Orthorhombic IrPtO4 from first principles

This crystal was built from RhPtO4 (Pmmm; itself made from RhO2 by substitution) by replacing Rh by Ir.

How was it computed?
VASP relaxed the cell in PBE, with PBE PAW potentials (O, Ir, Pt), a 520 eV cutoff, Gaussian smearing of 0.1 eV. That geometry also served for r2SCAN (VASP). A copy was also relaxed with the machine-learned potential MACE-MPA-0.

Computing times, on virtual CPUs of a shared server
Method | k-points | One run
PBE (VASP) | 10×5×5 | 2.8 min on 2 CPUs
r2SCAN (VASP) | 10×5×5 | 4.7 min on 4 CPUs
MACE-MPA-0 | n/a | under 1 s on 1 CPU
One run is the wall time to compute the 12-atom cell from scratch, at fixed geometry with those k-points, plus any analysis of its bands, orbitals and charges, which differs between methods.

A machine-learned potential finds that this structure, once disturbed, distorts and gains at least 9 meV per atom. The density of states is a broadened average over interpolated bands, and can be 20% or more from the value at the Fermi level itself.

Where are the atoms?
The crystal is orthorhombic (Pmmm). Its primitive cell in JSON:
{"lattice_angstrom": [[-3.2129, 0.0, 0.0], [0.0, -6.4396, 0.0], [0.0, 0.0, 6.4566]], "species": ["O", "O", "O", "O", "O", "O", "O", "O", "Ir", "Ir", "Pt", "Pt"], "fractional": [[0.0, 0.0, 0.6919], [0.5, 0.6931, 0.5], [0.5, 0.3069, 0.5], [0.0, 0.0, 0.3081], [0.0, 0.5, 0.1907], [0.5, 0.189, 0.0], [0.5, 0.811, 0.0], [0.0, 0.5, 0.8093], [0.0, 0.0, 0.0], [0.5, 0.0, 0.5], [0.0, 0.5, 0.5], [0.5, 0.5, 0.0]]}

What does the calculation predict?
Property | PBE | MACE-MPA-0 | r2SCAN
Formation energy (eV/atom) | −0.627 | −0.777 | n/a
Volume per atom (Å³) | 11.13 | 11.20 | n/a
Density of states within 0.4 eV of E_F (states/eV per atom) | 0.51 | n/a | 0.46

It has no band gap in PBE, and the states at the Fermi level are mainly Ir d, O p and Pt d.

What is known of its stability?
At 0 K, MACE-MPA-0 finds it unstable, with imaginary vibration at the zone centre (down to 75i cm⁻¹).